Trigonal YBi3Se4F4 from first principles

YBi3Se4F4 was modelled from BiSeF (P3m1) by replacing 25% of the Bi by Y in an ordered pattern.

We optimised the atoms and lattice with plane-wave r2SCAN+D3(BJ), keeping the symmetry. For comparison we relaxed it with the hybrid HSE06+D3(BJ) and rVV10.

Computing times, on virtual CPUs of a shared AMD EPYC server
Method | k-points | One run
r2SCAN+D3(BJ) | 6×4×4 | 80 s on 1 CPU
rVV10 | 6×4×4 | 39 s on 1 CPU
r2SCAN+rVV10+SOC | 6×4×4 | 64 s on 2 CPUs
DD-RSH-CAM | 3×2×2 | 58 s on 1 CPU
HSE06+D3(BJ) | 4×2×2 | 65 s on 1 CPU
One run is the wall time to compute the 12-atom cell from scratch, at fixed geometry with those k-points, plus any analysis of its bands, orbitals and charges, which differs between methods. One run of DD-RSH-CAM leaves out the run for its permittivity. Semilocal runs correct the energies, forces and stresses of HSE06+D3(BJ) for a coarse k-mesh, and a single run's time leaves them out.

Spin-orbit coupling is left out of the properties listed below, though the crystal holds Bi. HSE06+D3(BJ): In tests on layered crystals, this functional made a layer's own lattice about 1% too small, and put the layers about 3% too close. The HSE06+D3(BJ) k-mesh is coarse, which can put its gap about 0.05 eV off.

{"space_group": "P3m1 (No. 156)", "abc_angstrom": [8.132, 8.132, 4.496], "angles": [90, 90, 120], "sites": [["F", "3d", 0.1508, 0.3015, 0.1802], ["F", "1c", 0.6667, 0.3333, 0.1569], ["Se", "3d", 0.3294, 0.1647, 0.6669], ["Se", "1b", 0.3333, 0.6667, 0.6501], ["Y", "1a", 0, 0, 0.1179], ["Bi", "3d", 0.5029, 0.0059, 0.9971]]}

At 0 K, r2SCAN+D3(BJ) finds no imaginary vibration at the zone centre. Its r2SCAN+D3(BJ) energy of mixing from BiSeF and YSeF in the P3m1 structure is −17 meV/atom.

Property | Method and value
Band gap (eV) | r2SCAN+D3(BJ) gives 2.10, HSE06+D3(BJ) gives 2.45, rVV10 gives 1.63
Formation energy (eV/atom) | r2SCAN+D3(BJ) gives −1.842, HSE06+D3(BJ) gives −1.759, rVV10 gives −1.734
Volume per atom (Å³) | r2SCAN+D3(BJ) gives 21.46, HSE06+D3(BJ) gives 20.43, rVV10 gives 22.61
Bulk modulus (GPa) | HSE06+D3(BJ) gives 42, rVV10 gives 29

In r2SCAN+D3(BJ) the gap is indirect; the valence edge is mainly Se p; the conduction edge is mainly Bi p.